Relaxed structures: MnGeO3

In MnGeO3 at 2.5 GPa, every Ge atom was replaced by Si or Sn. Each began in the structure of MnGeO3, and the atoms and the lattice relaxed at 2.5 GPa within its symmetry.

MnGeO3 (R3c), at 2.5 GPa, spin-polarized, not the ground state, relaxed in PBEsol (VASP):
{"group": "R3c", "cell": {"a": 5.121, "c": 12.936}, "sites": [["Ge", "6a", 0, 0, 0.148], ["Mn", "6a", 0, 0, 0.3776], ["O", "18b", 0.0111, 0.3977, 0.4081]]}

MnSiO3 (R3c), at 2.5 GPa, spin-polarized, relaxed in PBEsol (VASP):
{"group": "R3c", "cell": {"a": 4.941, "c": 12.167}, "sites": [["Mn", "6a", 0, 0, 0.3998], ["O", "18b", 0.0001, 0.4157, 0.4001], ["Si", "6a", 0, 0, 0.15]]}

MnSnO3 (R3c), at 2.5 GPa, spin-polarized, relaxed in PBEsol (VASP):
{"group": "R3c", "cell": {"a": 5.363, "c": 13.985}, "sites": [["Mn", "6a", 0, 0, 0.366], ["O", "18b", 0.0175, 0.308, 0.7458], ["Sn", "6a", 0, 0, 0.1468]]}
